Relaxed structures from a DFT study of interstitial Si in YOF (R-3m)

They can include metastable forms and reference structures, such as a clean host or a free molecule. Learned potentials proposed many of the starting structures, and made any amorphous part.

A periodic cell (F22O22SiY22, charge +2), relaxed in r2SCAN:
67
Lattice="7.5924 -6.5752 0 -7.5924 -2.1917 6.2998 -1.8981 -7.6711 -6.2998" pbc="T T T"
F 0.016 -8.796 -5.663
Y 1.882 -9.88 -4.593
Y -1.862 -9.794 -4.616
Y 3.805 -13.193 -4.542
O 3.777 -10.993 -4.078
O -0.027 -10.981 -4.023
O -1.863 -7.677 -4.035
O 1.913 -7.725 -4.037
O -0.07 -13.233 -2.341
O -5.698 -9.882 -2.339
O -1.915 -9.895 -2.332
O 1.879 -9.904 -2.345
O 5.667 -9.857 -2.303
O -3.788 -6.602 -2.297
O 0.013 -6.578 -2.313
Y 0.008 -4.356 -1.853
Y -3.8 -10.956 -1.764
Y -0.021 -10.982 -1.768
Y 3.758 -10.946 -1.849
Y -5.663 -7.692 -1.753
Y -1.884 -7.717 -1.777
Y 1.865 -7.718 -1.759
Y -1.736 -14.314 -1.474
F -1.884 -5.48 -0.871
F 0.03 -2.173 -0.805
F -5.665 -12.114 -0.712
F -1.907 -12.096 -0.691
F 1.836 -12.119 -0.742
F -3.861 -8.833 -0.746
F 0.057 -8.841 -0.737
F 3.735 -8.693 -0.691
F -7.45 -8.73 -0.59
F 1.832 -5.51 -0.636
F -1.883 -7.906 0.505
F -3.881 -4.336 0.527
F -3.791 -10.979 0.643
F 0.049 -4.277 0.565
F -1.849 -14.294 0.737
F 0.015 -10.991 0.66
F 5.705 -7.683 0.653
F 3.71 -4.422 0.727
F -5.514 -7.619 0.807
F 1.759 -7.621 0.809
Y -1.911 -5.023 1.231
Y -1.912 -12.098 1.722
Y -3.762 -8.878 1.688
Y -0.03 -8.869 1.684
Y 3.728 -8.688 1.698
Y -5.705 -5.471 1.654
Y 1.854 -5.47 1.748
Y -7.532 -8.794 1.756
O 1.9 -9.914 2.237
O -7.566 -6.568 2.233
O -3.327 -6.508 2.185
O -0.428 -6.482 2.169
O -1.923 -3.193 2.244
O -1.885 -9.982 2.267
O 3.766 -6.551 2.284
Si -1.87 -6.979 2.996
O -5.605 -5.573 3.909
O -3.924 -8.744 3.992
O 0.18 -8.724 4.011
O -1.879 -5.613 4.047
Y -1.888 -9.749 4.501
Y -5.638 -3.342 4.517
Y -3.935 -6.657 4.793
F -1.909 -7.68 5.749

A periodic cell (F22O22SiY22, charge +4), relaxed in r2SCAN:
67
Lattice="7.5924 -6.5752 0 -7.5924 -2.1917 6.2998 -1.8981 -7.6711 -6.2998" pbc="T T T"
F -0.09 -8.754 -5.662
F 1.956 -11.965 -5.523
Y 1.796 -9.753 -4.777
Y 3.778 -13.095 -4.505
Y -1.895 -9.855 -4.506
O 3.933 -10.387 -4.252
O 1.801 -7.612 -4.01
O 0.085 -10.863 -3.909
O -1.905 -7.634 -3.948
Si 4.156 -9.003 -3.173
O 2.639 -9.583 -2.466
O 3.919 -7.394 -2.46
O -0.04 -13.142 -2.3
O -1.923 -9.842 -2.265
O 5.417 -9.735 -2.288
O -3.797 -6.401 -2.325
O -5.72 -9.823 -2.241
O -0.018 -6.542 -2.22
Y -3.823 -10.927 -1.794
Y -0.096 -10.994 -1.746
Y -5.736 -7.637 -1.734
Y -1.901 -7.649 -1.741
Y 1.824 -7.615 -1.679
Y 0.03 -4.405 -1.685
Y 3.818 -11.084 -1.292
Y 5.815 -7.635 -1.344
F -1.915 -12.05 -0.802
F 0.161 -8.888 -0.815
F -3.797 -8.518 -0.773
F 2.107 -5.531 -0.79
F 1.817 -11.886 -0.721
F -7.666 -8.754 -0.71
F -1.846 -5.445 -0.589
F -0.061 -2.275 -0.64
F 3.977 -8.901 -0.347
F -4.273 -10.66 0.354
F -2.002 -14.336 0.611
F -5.752 -7.564 0.637
F 0.02 -10.916 0.701
F -1.841 -7.804 0.724
F 1.881 -7.655 0.689
F 0.144 -4.41 0.702
F 5.775 -7.546 0.859
F -3.814 -4.587 0.906
Y -1.618 -12.253 1.356
Y -3.912 -8.733 1.517
Y -7.628 -8.797 1.743
Y 0.062 -8.758 1.691
Y 3.787 -8.733 1.836
Y -5.685 -5.504 1.841
Y -1.855 -5.521 1.8
Y 1.932 -5.456 1.757
O -2.36 -10.327 2.052
O -1.887 -3.303 2.249
O 1.892 -9.851 2.31
O 0.034 -6.611 2.286
O 3.81 -6.529 2.319
O -3.805 -6.73 2.435
O -7.586 -6.619 2.36
O -0.122 -8.839 3.936
O -5.746 -5.47 4.034
O -1.889 -5.471 4.018
Y -0.014 -6.619 4.498
Y -3.788 -6.452 4.612
Y -5.721 -3.255 4.553
F -3.916 -4.433 5.517
F -2.086 -7.703 5.563

A periodic cell (F22O22SiY22), relaxed in r2SCAN:
67
Lattice="7.5924 -6.5752 0 -7.5924 -2.1917 6.2998 -1.8981 -7.6711 -6.2998" pbc="T T T"
F 1.955 -12.03 -5.56
F -0.074 -8.763 -5.649
Y 1.745 -9.858 -4.635
Y -1.961 -9.842 -4.6
Y 3.799 -13.118 -4.503
O -0.091 -10.969 -4.093
O 1.82 -7.7 -4.048
O -1.904 -7.637 -4
O 3.781 -10.886 -3.885
Si 4.108 -9.309 -3.14
O 5.663 -9.798 -2.418
O 0.008 -13.159 -2.319
O 1.679 -9.963 -2.299
O -1.938 -9.842 -2.335
O -3.812 -6.608 -2.26
O 0.029 -6.568 -2.277
O -5.717 -9.859 -2.243
Y -0.089 -10.977 -1.795
Y -3.825 -10.938 -1.782
Y 1.983 -7.79 -1.765
Y -0.005 -4.404 -1.75
Y -5.709 -7.694 -1.696
Y -1.874 -7.665 -1.722
Y 5.777 -7.524 -1.702
Y 3.643 -11.098 -1.465
F -1.885 -12.048 -0.765
F -5.782 -12.086 -0.692
F -3.77 -8.758 -0.678
F -0.024 -8.742 -0.678
F -1.927 -5.413 -0.726
F 1.914 -5.421 -0.674
F -0.063 -2.198 -0.734
F 1.828 -12.134 -0.623
F -7.598 -8.723 -0.645
F 3.814 -8.831 -0.429
F -3.837 -11 0.449
F 0.084 -10.917 0.609
F -1.895 -7.58 0.642
F -0.049 -4.39 0.645
F -1.923 -14.183 0.697
F -5.653 -7.71 0.715
F 1.917 -7.615 0.657
F 5.726 -7.578 0.687
F -3.823 -4.478 0.786
Y -1.691 -11.975 1.488
Y -7.595 -8.755 1.749
Y 0.09 -8.694 1.692
Y -1.9 -5.501 1.748
Y 1.903 -5.477 1.701
Y -3.743 -8.898 1.752
Y 3.787 -8.732 1.782
Y -5.654 -5.528 1.783
O -1.695 -9.69 2.249
O -1.93 -3.269 2.245
O 1.917 -9.861 2.299
O -7.559 -6.578 2.276
O -3.784 -6.628 2.328
O 3.807 -6.563 2.314
O 0.016 -6.538 2.292
O 0.061 -8.703 4.042
O -5.715 -5.482 4.012
O -1.901 -5.458 3.999
O -3.755 -8.729 4.072
Y -3.801 -6.573 4.568
Y 0.013 -6.547 4.553
Y -5.702 -3.291 4.558
F -1.869 -7.613 5.624

A periodic cell (F22O22SiY22, charge -2), relaxed in r2SCAN:
67
Lattice="7.5924 -6.5752 0 -7.5924 -2.1917 6.2998 -1.8981 -7.6711 -6.2998" pbc="T T T"
F 1.982 -11.905 -5.611
F -0.072 -8.744 -5.627
Y 3.848 -13.133 -4.576
Y -1.966 -9.861 -4.602
Y 1.894 -9.78 -4.535
O 2.005 -14.175 -4.025
O 3.749 -10.937 -3.981
O -1.899 -7.66 -4.005
O 1.842 -7.629 -4.032
O 0.043 -10.771 -3.904
O -2.022 -9.875 -2.373
O 5.678 -9.859 -2.396
O 1.896 -9.801 -2.252
O -3.769 -6.533 -2.275
O 0.028 -13.021 -2.241
O -0.04 -6.595 -2.25
Y -3.887 -10.957 -1.792
Y 5.651 -7.67 -1.784
Y -5.738 -7.65 -1.762
Y -0.061 -10.915 -1.715
Y 3.766 -10.917 -1.707
Y -1.953 -7.707 -1.723
Y 1.869 -7.651 -1.719
Y -0.09 -4.387 -1.689
F -3.944 -8.893 -0.782
F 1.895 -12.067 -0.711
F -5.778 -11.996 -0.673
F -1.98 -12.034 -0.737
F 3.995 -8.79 -0.681
F -7.657 -8.745 -0.712
F -0.155 -2.097 -0.741
F -0.416 -8.955 -0.59
F 2.254 -5.771 -0.487
F -1.909 -5.105 -0.537
F 1.863 -8.606 0.303
F -2.644 -7.312 0.384
F 0.63 -3.946 0.41
F -5.742 -7.695 0.639
F -1.945 -14.243 0.657
F -0.008 -11.158 0.669
F -3.86 -10.979 0.669
F 5.708 -7.586 0.705
F -4.015 -4.38 0.676
Si -0.046 -6.605 1.531
Y -1.973 -12.115 1.681
Y -7.645 -8.779 1.718
Y -3.822 -8.763 1.695
Y 0.072 -9.131 1.752
Y 3.599 -8.688 1.755
Y -5.786 -5.605 1.788
Y -2.288 -5.387 1.792
Y 2.106 -5.226 1.781
O -1.971 -9.921 2.182
O -2.039 -3.227 2.214
O -7.664 -6.647 2.304
O 1.927 -10.113 2.44
O 1.317 -7.294 2.446
O -3.986 -6.625 2.413
O -3.826 -8.824 3.936
O -0.067 -8.863 4.009
O -2.046 -5.448 4.025
O -3.904 -2.169 3.986
O -5.777 -5.602 4.127
Y 0.006 -6.607 4.311
Y -3.838 -6.625 4.622
Y -5.761 -3.321 4.616
F -1.94 -7.669 5.565

A periodic cell (F22O22SiY22, charge -4), relaxed in r2SCAN:
67
Lattice="7.5924 -6.5752 0 -7.5924 -2.1917 6.2998 -1.8981 -7.6711 -6.2998" pbc="T T T"
F 0 -8.704 -5.359
Y 1.941 -9.912 -4.681
Y 3.817 -13.083 -4.593
O 2.057 -14.185 -4.019
O -0.029 -11.115 -3.961
O -1.984 -7.672 -4.048
O 1.937 -7.64 -4.005
O 3.856 -10.959 -3.846
O -1.861 -9.875 -2.303
O 1.873 -9.906 -2.339
O 5.711 -9.895 -2.281
O -5.567 -9.839 -2.282
O -0.121 -6.675 -2.291
O -3.844 -6.612 -2.276
O -0.025 -13.092 -1.993
Y -1.969 -7.717 -1.764
Y 1.905 -7.716 -1.801
Y -3.761 -10.992 -1.695
Y 3.803 -10.997 -1.684
Y 0 -10.937 -1.699
Y -5.747 -7.75 -1.709
Y 5.692 -7.731 -1.737
F 1.903 -5.523 -1.565
Y 0.03 -4.314 -1.635
F -5.706 -11.692 -0.729
F 0.044 -8.803 -0.668
F 3.726 -8.813 -0.718
F -2.048 -5.695 -0.69
F 0.038 -1.877 -0.744
F -1.954 -12.017 -0.624
F 1.958 -12.022 -0.646
F -7.629 -8.863 -0.56
F -3.8 -8.809 -0.636
F -4.474 -13.55 0.224
F -1.13 -3.793 0.255
F 1.906 -7.597 0.549
Si 1.933 -3.958 0.517
F -1.844 -14.228 0.699
F -0.008 -11.019 0.663
F -1.898 -7.782 0.672
F 5.621 -7.772 0.693
F -5.715 -7.69 0.676
F -3.799 -4.357 0.718
F -3.777 -10.957 0.786
Y -0.062 -2.239 1.624
Y -5.703 -5.51 1.745
Y -1.98 -5.409 1.723
Y -1.886 -12.08 1.766
Y -7.609 -8.788 1.808
Y -3.739 -8.776 1.779
Y 0.06 -8.717 1.756
Y 3.741 -8.707 1.808
Y 1.878 -5.921 2.143
O 1.886 -9.934 2.151
O -1.861 -9.923 2.269
O -7.585 -6.592 2.329
O -3.802 -6.591 2.274
O -0.203 -6.526 2.253
O -1.93 -3.281 2.443
O -5.672 -5.329 3.919
O -3.684 -8.815 3.991
O -0.128 -8.79 3.95
O -1.898 -5.495 3.997
Y -5.692 -3.126 4.437
Y -0.002 -6.677 4.572
Y -3.776 -6.508 4.648
F -1.792 -7.874 5.639

A periodic cell (F22O22SiY22, charge -3, atomic moments summing to 0.6 μB), relaxed in r2SCAN:
67
Lattice="7.5924 -6.5752 0 -7.5924 -2.1917 6.2998 -1.8981 -7.6711 -6.2998" pbc="T T T"
F 1.96 -11.894 -5.607
F -0.084 -8.764 -5.639
Y 3.849 -13.121 -4.582
Y -1.966 -9.869 -4.605
Y 1.903 -9.788 -4.545
O 2 -14.147 -4.02
O 3.748 -10.936 -3.993
O -1.898 -7.66 -4.006
O 1.841 -7.638 -4.039
O 0.034 -10.772 -3.916
O -2.025 -9.862 -2.38
O 5.6 -9.879 -2.379
O -5.779 -9.815 -2.303
O 1.884 -9.799 -2.262
O -3.758 -6.536 -2.28
O 0.031 -13.022 -2.234
O -0.025 -6.597 -2.238
Y -3.889 -10.947 -1.787
Y 5.675 -7.684 -1.834
Y -5.735 -7.641 -1.757
Y -0.069 -10.909 -1.724
Y 3.748 -10.926 -1.705
Y -1.935 -7.693 -1.711
Y 1.88 -7.655 -1.711
Y -0.117 -4.328 -1.739
F -3.929 -8.887 -0.766
F 1.904 -12.064 -0.727
F -5.781 -11.983 -0.675
F -1.987 -12.018 -0.746
F -7.628 -8.745 -0.692
F 3.978 -8.746 -0.697
F -0.186 -2.114 -0.711
F -0.449 -8.98 -0.563
F -1.888 -5.115 -0.558
F 2.316 -5.832 -0.438
F 1.847 -8.646 0.303
F -2.675 -7.266 0.371
F 0.627 -3.981 0.394
F -1.951 -14.231 0.642
F 0.004 -11.19 0.6
F -5.74 -7.669 0.645
F -3.988 -4.377 0.644
F -3.867 -10.986 0.654
F 5.701 -7.582 0.717
Si -0.069 -6.68 1.532
Y -1.929 -12.08 1.705
Y -7.644 -8.8 1.705
Y -3.841 -8.731 1.685
Y 3.623 -8.663 1.742
Y 0.091 -9.239 1.828
Y -5.834 -5.567 1.839
Y -2.277 -5.386 1.789
Y 2.068 -5.242 1.776
O -2.03 -9.879 2.145
O -2.031 -3.224 2.21
O -7.684 -6.714 2.29
O 2.067 -10.083 2.442
O 1.322 -7.307 2.444
O -3.996 -6.597 2.415
O -3.827 -8.816 3.923
O -2.053 -5.439 4.034
O -0.049 -8.806 4.083
O -5.744 -5.633 4.171
Y 0.004 -6.585 4.306
Y -3.826 -6.639 4.623
Y -5.777 -3.341 4.596
F -1.959 -7.674 5.583

A periodic cell (F22O22SiY22, charge -1, atomic moments summing to 0.5 μB), relaxed in r2SCAN:
67
Lattice="7.5924 -6.5752 0 -7.5924 -2.1917 6.2998 -1.8981 -7.6711 -6.2998" pbc="T T T"
F 1.967 -11.906 -5.615
F -0.042 -8.757 -5.632
Y 3.843 -13.138 -4.575
Y -1.96 -9.855 -4.611
Y 1.902 -9.779 -4.543
O 1.986 -14.169 -4.02
O 3.753 -10.947 -3.991
O -1.894 -7.657 -4.019
O 1.857 -7.629 -4.031
O 0.044 -10.772 -3.903
O -2.017 -9.884 -2.385
O 5.671 -9.852 -2.385
O 1.895 -9.808 -2.257
O -3.772 -6.539 -2.279
O 0.002 -13.031 -2.231
O -0.031 -6.607 -2.21
Y -3.876 -10.963 -1.801
Y -5.72 -7.651 -1.751
Y 5.654 -7.666 -1.773
Y -0.058 -10.903 -1.706
Y 3.766 -10.922 -1.719
Y -1.961 -7.721 -1.735
Y 1.909 -7.657 -1.742
Y -0.094 -4.376 -1.707
F -3.932 -8.9 -0.786
F 1.89 -12.068 -0.716
F -5.741 -12.019 -0.714
F -1.99 -12.036 -0.733
F 3.959 -8.768 -0.7
F -7.653 -8.749 -0.703
F -0.137 -2.089 -0.743
F -0.453 -8.955 -0.549
F -1.887 -5.122 -0.532
F 2.204 -5.8 -0.447
F 1.825 -8.555 0.309
F -2.643 -7.3 0.377
F 0.589 -3.987 0.421
F -1.937 -14.239 0.618
F -5.737 -7.698 0.641
F -0.014 -11.172 0.673
F -3.856 -10.977 0.668
F 5.693 -7.596 0.703
F -4.019 -4.361 0.658
Si -0.071 -6.615 1.544
Y -1.98 -12.109 1.691
Y -7.631 -8.787 1.736
Y -3.819 -8.762 1.685
Y 3.61 -8.683 1.745
Y -2.328 -5.358 1.75
Y 0.074 -9.172 1.763
Y -5.795 -5.615 1.786
Y 2.122 -5.2 1.803
O -1.967 -9.913 2.197
O -2.043 -3.228 2.207
O -7.674 -6.656 2.306
O 1.937 -10.112 2.437
O 1.266 -7.259 2.39
O -3.982 -6.611 2.405
O -3.81 -8.795 3.94
O -0.063 -8.822 4.009
O -1.98 -5.493 3.972
O -3.901 -2.164 3.98
O -5.772 -5.604 4.128
Y 0.025 -6.599 4.45
Y -3.834 -6.626 4.619
Y -5.743 -3.327 4.616
F -1.936 -7.66 5.586

A periodic cell (F22O22SiY22, charge +1, atomic moments summing to 0.8 μB), relaxed in r2SCAN:
67
Lattice="7.5924 -6.5752 0 -7.5924 -2.1917 6.2998 -1.8981 -7.6711 -6.2998" pbc="T T T"
F -0.082 -8.756 -5.656
F 1.958 -12.017 -5.558
Y 1.738 -9.841 -4.656
Y -1.963 -9.844 -4.594
Y 3.794 -13.135 -4.523
O -0.071 -10.948 -4.082
O 1.812 -7.685 -4.047
O -1.915 -7.637 -4.002
O 3.813 -10.856 -3.912
Si 4.113 -9.34 -3.136
O 5.604 -9.811 -2.388
O 0.015 -13.143 -2.324
O 1.791 -9.965 -2.29
O -5.723 -9.863 -2.263
O -1.929 -9.843 -2.33
O -3.823 -6.597 -2.265
O 0.021 -6.561 -2.276
Y -0.054 -10.955 -1.811
Y -3.824 -10.929 -1.769
Y 1.949 -7.732 -1.761
Y -5.724 -7.708 -1.71
Y -1.881 -7.678 -1.724
Y 5.772 -7.512 -1.689
Y 0.007 -4.403 -1.724
Y 3.645 -11.166 -1.428
F -1.856 -12.039 -0.773
F -5.757 -12.056 -0.686
F -3.787 -8.756 -0.677
F -0.011 -8.751 -0.706
F -7.607 -8.721 -0.656
F -1.925 -5.425 -0.708
F 1.911 -5.435 -0.676
F -0.079 -2.202 -0.743
F 1.833 -12.147 -0.612
F 3.786 -8.848 -0.506
F -3.784 -10.996 0.518
F 0.095 -10.921 0.601
F -1.922 -14.175 0.693
F -5.67 -7.7 0.729
F -1.891 -7.613 0.66
F 1.906 -7.63 0.658
F 5.705 -7.592 0.676
F -0.036 -4.385 0.654
F -3.82 -4.475 0.79
Y -1.647 -11.998 1.45
Y -7.609 -8.754 1.742
Y 0.064 -8.707 1.694
Y 1.906 -5.478 1.706
Y -3.77 -8.845 1.756
Y 3.779 -8.738 1.76
Y -5.653 -5.52 1.804
Y -1.886 -5.495 1.764
O -1.742 -9.783 2.242
O 1.903 -9.864 2.295
O -7.576 -6.558 2.292
O -3.778 -6.619 2.33
O 3.808 -6.568 2.302
O 0.018 -6.545 2.288
O -1.931 -3.268 2.255
O 0.037 -8.708 4.02
O -5.71 -5.483 4.029
O -1.893 -5.45 4.011
O -3.763 -8.718 4.07
Y 0.02 -6.543 4.54
Y -3.791 -6.558 4.581
Y -5.709 -3.284 4.552
F -1.866 -7.612 5.632

A periodic cell (F22O22SiY22, charge +3, atomic moments summing to 0.7 μB), relaxed in r2SCAN:
67
Lattice="7.5924 -6.5752 0 -7.5924 -2.1917 6.2998 -1.8981 -7.6711 -6.2998" pbc="T T T"
F -0.079 -8.827 -5.703
Y 1.864 -9.833 -4.742
Y -1.882 -9.858 -4.566
Y 3.793 -13.116 -4.535
O 3.789 -10.937 -4.034
O -1.897 -7.66 -4.02
O 0.104 -10.881 -3.914
Si 3.79 -8.856 -2.913
O 2.375 -9.595 -2.37
O -0.012 -13.145 -2.294
O -1.907 -9.867 -2.318
O -5.683 -9.842 -2.262
O 5.191 -9.584 -2.338
O 3.781 -7.28 -2.305
O -3.784 -6.623 -2.257
O -0.06 -6.55 -2.257
Y -3.795 -10.926 -1.807
Y -1.916 -7.713 -1.765
Y -0.068 -11 -1.719
Y -5.724 -7.684 -1.722
Y 0.087 -4.402 -1.695
Y 1.679 -7.58 -1.568
Y 5.917 -7.536 -1.6
Y 3.8 -11.199 -1.46
F 2.009 -5.478 -0.853
F 1.827 -11.941 -0.795
F -0.1 -2.29 -0.778
F -5.706 -12.043 -0.735
F -1.849 -12.038 -0.737
F 0.059 -8.878 -0.739
F -7.571 -8.742 -0.653
F -3.807 -8.74 -0.691
F -1.812 -5.295 -0.705
F 3.711 -9.049 -0.354
F -3.777 -10.977 0.484
F -1.945 -14.241 0.623
F -1.859 -7.607 0.588
F 0.025 -11.006 0.686
F 1.844 -7.56 0.685
F 5.738 -7.605 0.675
F -5.71 -7.532 0.67
F 0.166 -4.377 0.687
F 3.764 -4.366 0.663
F -3.821 -4.751 0.786
Y -1.888 -12.044 1.563
Y -3.803 -8.781 1.587
Y 0.027 -8.753 1.734
Y -7.638 -8.741 1.716
Y 3.814 -8.728 1.782
Y -5.729 -5.489 1.803
Y -1.875 -5.526 1.777
Y 1.929 -5.451 1.787
O -5.77 -9.819 2.198
O -1.847 -9.817 2.248
O -1.888 -3.3 2.214
O 1.918 -9.853 2.266
O 0.008 -6.566 2.304
O 3.809 -6.546 2.309
O -7.708 -6.526 2.395
O -3.769 -6.777 2.457
O 0.081 -8.718 4.019
O -5.682 -5.443 4.015
O -1.883 -5.433 4.014
Y 0.017 -6.542 4.55
Y -5.649 -3.243 4.539
Y -3.767 -6.442 4.602
F -2.015 -7.669 5.509

A periodic cell (F22O22SiY22, charge +4), relaxed in r2SCAN:
67
Lattice="7.5924 -6.5752 0 -7.5924 -2.1917 6.2998 -1.8981 -7.6711 -6.2998" pbc="T T T"
F 1.89 -12.014 -5.421
F 0.234 -8.554 -5.415
Y -1.905 -9.852 -4.611
Y 3.793 -13.152 -4.513
Y 1.84 -9.915 -4.505
O -1.908 -7.628 -4.076
O -0.033 -10.956 -4.027
O 3.777 -10.906 -3.985
O -1.916 -9.831 -2.375
O 1.837 -9.687 -2.365
O -0.051 -13.109 -2.263
O -5.73 -9.82 -2.304
O -0.009 -6.595 -2.32
O -3.821 -6.511 -2.3
O 5.696 -9.802 -2.233
O 3.689 -6.3 -1.978
Y -3.797 -10.912 -1.874
Y -0.077 -10.913 -1.76
Y -5.727 -7.598 -1.816
Y -1.9 -7.629 -1.848
Y 3.778 -10.906 -1.739
Y 5.655 -7.663 -1.7
Y -0.084 -4.447 -1.66
Y 1.745 -7.714 -1.431
F -3.788 -8.75 -0.982
F 1.849 -11.875 -0.769
F 0.348 -2.308 -0.757
F -2.004 -11.947 -0.669
F -0.061 -8.795 -0.658
F -7.663 -8.71 -0.699
F 3.728 -8.732 -0.674
F -1.941 -5.462 -0.71
F 1.69 -5.6 -0.444
F -5.728 -7.557 0.482
F -4.085 -10.981 0.574
F -1.838 -7.66 0.556
F 5.751 -7.733 0.604
F -1.901 -14.152 0.699
F -0.061 -10.922 0.696
F -0.109 -4.362 0.725
F 1.832 -7.839 0.835
F -3.846 -4.473 0.754
Y -3.55 -8.923 1.123
Y -5.832 -5.422 1.523
Y -7.683 -8.629 1.693
Y -1.886 -5.48 1.688
Y -1.925 -12.064 1.762
Y -0.033 -8.786 1.822
Y 3.774 -8.791 1.752
Y 1.828 -5.487 1.793
O -3.775 -6.96 2.174
O 3.776 -6.588 2.238
O -1.93 -3.292 2.25
O -2.02 -9.842 2.29
O -0.059 -6.587 2.326
O -7.635 -6.493 2.314
O 1.837 -10.022 2.463
O -5.454 -9.054 2.483
Si -4.803 -7.74 3.178
O -5.498 -6.406 3.792
O -1.953 -5.449 3.991
O -0.088 -8.746 4.057
Y -0.008 -6.518 4.588
Y -5.721 -3.066 4.647
Y -3.518 -6.386 5.053
F -4.096 -4.39 5.581
F -1.838 -7.619 5.729

A periodic cell (F22O22SiY22, charge +3, atomic moments summing to 0.6 μB), relaxed in r2SCAN:
67
Lattice="7.5924 -6.5752 0 -7.5924 -2.1917 6.2998 -1.8981 -7.6711 -6.2998" pbc="T T T"
F 0.042 -8.793 -5.645
Y 1.933 -9.889 -4.689
Y 3.785 -13.137 -4.609
Y -1.871 -9.881 -4.619
O -1.902 -7.675 -4.096
O 3.771 -10.949 -4.025
O 1.871 -7.597 -4.039
O 0.122 -10.893 -3.912
O -1.915 -9.883 -2.364
O 5.698 -9.83 -2.403
Si 2.213 -7.817 -2.412
O -5.658 -9.856 -2.272
O 2.129 -9.47 -2.346
O 3.593 -6.898 -2.318
O -3.804 -6.543 -2.309
O -0.14 -6.49 -2.34
O -0.03 -13.135 -2.241
Y -2.059 -7.735 -1.918
Y -0.011 -4.197 -1.937
Y -3.786 -10.982 -1.783
Y -0.04 -10.921 -1.683
Y 3.858 -10.922 -1.734
Y -5.693 -7.668 -1.721
Y 5.668 -7.723 -1.673
F 1.893 -11.877 -0.823
F -5.674 -12.121 -0.731
F -1.889 -11.995 -0.71
F -7.581 -8.76 -0.684
F -3.767 -8.765 -0.718
F -1.732 -5.424 -0.669
F -0.011 -2.242 -0.7
F -0.097 -8.855 -0.619
F 1.943 -5.331 -0.646
F 4.054 -8.948 -0.541
Y 0.368 -6.764 -0.289
F -1.815 -7.587 0.538
F -1.969 -14.245 0.593
F -3.831 -10.933 0.648
F -5.642 -7.617 0.621
F 0.018 -10.974 0.714
F 5.749 -7.628 0.701
F -3.774 -4.556 0.692
F 0.116 -4.481 0.695
F 3.818 -4.373 0.693
F 1.994 -7.7 0.766
Y -3.721 -8.738 1.583
Y -1.946 -12.04 1.657
Y 3.837 -8.76 1.729
Y -7.667 -8.72 1.655
Y -5.646 -5.492 1.675
Y -1.941 -5.459 1.777
Y 0.037 -8.958 1.898
Y 2.055 -5.374 1.905
O 0.059 -6.644 2.119
O -7.606 -6.556 2.18
O -1.871 -3.307 2.249
O 1.962 -9.9 2.303
O -1.935 -9.824 2.287
O -3.749 -6.69 2.338
O 3.835 -6.559 2.328
O -5.657 -5.468 3.93
O -1.871 -5.509 3.993
O 0.014 -8.809 4.063
Y -3.814 -6.593 4.549
Y -0.006 -6.608 4.546
Y -5.626 -3.286 4.573
F -2.027 -7.735 5.498

A periodic cell (F22O22SiY22, charge +2), relaxed in r2SCAN:
67
Lattice="7.5924 -6.5752 0 -7.5924 -2.1917 6.2998 -1.8981 -7.6711 -6.2998" pbc="T T T"
F 0.005 -8.784 -5.623
Y 3.8 -13.218 -4.562
Y 1.91 -9.892 -4.591
Y -1.755 -9.725 -4.426
O 3.795 -11.015 -4.053
O 0.021 -10.962 -3.961
O 1.92 -7.735 -4.013
O -1.848 -7.64 -3.956
O -0.108 -13.224 -2.329
O 1.906 -9.918 -2.306
O -3.828 -6.668 -2.309
O 0.072 -6.656 -2.305
O -5.81 -9.887 -2.223
O -1.877 -9.894 -2.224
O 3.794 -6.672 -2.247
O 5.667 -9.991 -2.068
Y 3.659 -11.107 -1.877
Y 0.14 -4.518 -1.856
Y -0.022 -11.01 -1.693
Y -3.831 -10.911 -1.728
Y 1.906 -7.755 -1.73
Y -5.732 -7.698 -1.686
Y -1.886 -7.716 -1.674
Y 5.699 -7.688 -1.713
F -1.852 -5.629 -0.828
F 1.798 -12.155 -0.738
F -5.69 -12.119 -0.674
F -3.896 -8.818 -0.718
F 0.098 -8.847 -0.676
F 1.93 -5.551 -0.697
F -1.913 -12.111 -0.637
F -7.57 -8.736 -0.605
F -0.05 -2.327 -0.604
F 3.865 -8.863 -0.464
Y -1.933 -3.85 0.437
F -1.911 -8.047 0.579
F 5.767 -7.611 0.627
F -4.005 -4.476 0.552
F 0.165 -4.372 0.624
F -1.905 -14.315 0.716
F -3.772 -10.995 0.678
F 0.011 -11.028 0.713
F 3.743 -4.442 0.718
F -5.568 -7.64 0.81
F 1.759 -7.615 0.828
Y -1.904 -12.13 1.734
Y -3.747 -8.874 1.745
Y -0.081 -8.86 1.748
Y -7.537 -8.803 1.736
Y -5.683 -5.495 1.716
Y 1.839 -5.453 1.767
Y 3.568 -8.622 1.885
O 1.836 -9.919 2.325
O -7.585 -6.604 2.272
O 3.736 -6.531 2.337
Si -1.907 -5.864 2.305
O -1.95 -2.888 2.324
O -1.89 -10.01 2.375
O -3.413 -6.713 2.397
O -0.392 -6.698 2.391
O -5.616 -5.576 3.945
O -1.899 -5.453 3.996
O 0.016 -8.828 4.086
Y -5.72 -3.376 4.6
Y -3.797 -6.67 4.661
Y 0.008 -6.642 4.68
F -1.922 -7.644 5.613
